Monoclinic CaMgPN3 from first principles

CaMgPN3 was built from Mg2PN3 (Cmc21) by making a 1 + 1 superlattice of Mg and Ca (001) planes.

How was it computed?
The geometry is from r2SCAN (VASP, 520 eV cutoff) under symmetry constraints. Single-point runs followed with the hybrid HSE06 (Quantum ESPRESSO). Values from PBEsol (VASP) follow a separate relaxation.

Computing times, on virtual CPUs of a shared Intel Xeon server
Method | k-points | One run
r2SCAN (VASP) | 6×6×6 | not given
PBEsol (VASP) | 6×6×6 | not given
r2SCAN+rVV10 (VASP) | 6×6×6 | not given
LMBJ (VASP) | 6×6×6 | not given
HSE06 (Quantum ESPRESSO) | 3×3×3 | 7.3 min on 16 CPUs
RS-DDH (VASP) | 3×3×3 | not given
HSE06+BSE (VASP) | 5×5×5 | not given
One run is the wall time to compute the 12-atom cell from scratch, at fixed geometry with those k-points, plus any analysis of its bands, orbitals and charges, which differs between methods. One run of RS-DDH (VASP) leaves out the run for its permittivity. The time of a method with +BSE in its name includes its semilocal bands and screening, but not the run whose gap it borrows.

A machine-learned potential finds that this structure, once disturbed, distorts and gains at least 6 meV per atom. The formation energy's elemental references include orthorhombic P. Optical values are for the mean permittivity over polarisations, from direct transitions, broadened by 0.1 eV or more, and lack excitons, local fields and phonons. They have a k-mesh of their own (8×8×8), which can leave them a few per cent off. For HSE06 they come from the transitions of r2SCAN, all moved by the difference between the direct gaps, which can jump by a few tenths of an eV where that gap changes its k-point or its bands. The onset of absorption is not the band gap. In tests on known crystals, it was typically 23% too low in PBEsol and 8% too low in r2SCAN, but 9% too high with the hybrid HSE06.

What does the calculation predict?
Band gap (eV): r2SCAN gives 3.35, HSE06 gives 4.08, PBEsol gives 2.82
Formation energy (eV/atom): r2SCAN gives −1.150, PBEsol gives −1.073
Volume per atom (Å³): r2SCAN gives 12.37, PBEsol gives 12.32
Onset of strong absorption (10 per μm), in eV: r2SCAN gives 4.58, HSE06 gives 5.28, PBEsol gives 4.04

In r2SCAN the gap is indirect; the valence edge is mainly N p; the conduction edge is mainly N s and Mg s. Excitons were added by the Bethe-Salpeter equation (HSE06+BSE, in VASP), on r2SCAN bands moved rigidly to the gap of HSE06. In tests, such excitons' binding energies lay 10 to 90% above those of published calculations. The ions are held still. In a polar crystal their screening weakens the real binding, at times severalfold if it is well under 1 eV. The equation's k-mesh and limited bands can put its refractive index 5% off, or 10% near the absorption edge. HSE06's gap is often 1 to 3 eV too narrow in a wide-gap crystal, and about 1 eV in a thin film, which puts the excitons too low by as much, and an index up to 15% too high. In HSE06+BSE, the lowest direct exciton's binding energy is 0.55 eV and the mean refractive index at 589 nm is 2.19. The binding energy counts from the smallest direct gap, and that exciton is dark or weak.

What is known of its stability?
At 0 K, the machine-learned potential SevenNet-0 finds it unstable, with imaginary vibration in a supercell of 24 atoms (down to 55i cm⁻¹).

Where are the atoms?
data_CaMgPN3
_symmetry_space_group_name_H-M 'Cm'
_symmetry_Int_Tables_number 8
_cell_length_a 5.963
_cell_length_b 10.32
_cell_length_c 4.824
_cell_angle_alpha 90
_cell_angle_beta 90.17
_cell_angle_gamma 90
loop_
_atom_site_label
_atom_site_fract_x
_atom_site_fract_y
_atom_site_fract_z
N1 0.5864 0 0.8596
N2 0.3976 0 0.3663
N3 0.2977 0.3651 0.4729
N4 0.2085 0.1314 0.9495
Ca1 0.3307 0.3385 0.9871
Mg1 0.1729 0.1573 0.5003
P1 0.6544 0 0.5259
P2 0.3421 0 0.016